Relaxed structures: Co

Films of Co with (10-10) faces were cut to different thicknesses. Each has the bulk's composition, and bare surfaces. The in-plane lattice was held at the bulk's, and all atoms relaxed.

The (10-10) surface of Co (P63/mmc), 6.4 Å film, spin-polarized, relaxed in PBEsol:
6
Lattice="2.458 0 0 0 3.9667 0 0 0 17.9669" pbc="T T F"
Co 1.229 0.992 6.583
Co 0 2.975 7.192
Co 0 0.992 8.637
Co 1.229 2.975 9.329
Co 1.229 0.992 10.775
Co 0 2.975 11.384

The (10-10) surface of Co (P63/mmc), 8.5 Å film, spin-polarized, relaxed in PBEsol:
8
Lattice="2.458 0 0 0 3.9667 0 0 0 20.0956" pbc="T T F"
Co 1.229 0.992 6.583
Co 0 2.975 7.196
Co 0 0.992 8.635
Co 1.229 2.975 9.323
Co 1.229 0.992 10.772
Co 0 2.975 11.461
Co 0 0.992 12.899
Co 1.229 2.975 13.513

The (10-10) surface of Co (P63/mmc), 10.6 Å film, spin-polarized, relaxed in PBEsol:
10
Lattice="2.458 0 0 0 3.9667 0 0 0 22.2242" pbc="T T F"
Co 1.229 0.992 6.582
Co 0 2.975 7.196
Co 0 0.992 8.633
Co 1.229 2.975 9.33
Co 1.229 0.992 10.767
Co 0 2.975 11.458
Co 0 0.992 12.894
Co 1.229 2.975 13.592
Co 1.229 0.992 15.028
Co 0 2.975 15.642

The (10-10) surface of Co (P63/mmc), 12.8 Å film, spin-polarized, relaxed in PBEsol:
12
Lattice="2.458 0 0 0 3.9667 0 0 0 24.3529" pbc="T T F"
Co 1.229 0.992 6.579
Co 0 2.975 7.197
Co 0 0.992 8.632
Co 1.229 2.975 9.33
Co 1.229 0.992 10.764
Co 0 2.975 11.463
Co 0 0.992 12.89
Co 1.229 2.975 13.589
Co 1.229 0.992 15.023
Co 0 2.975 15.721
Co 0 0.992 17.156
Co 1.229 2.975 17.774
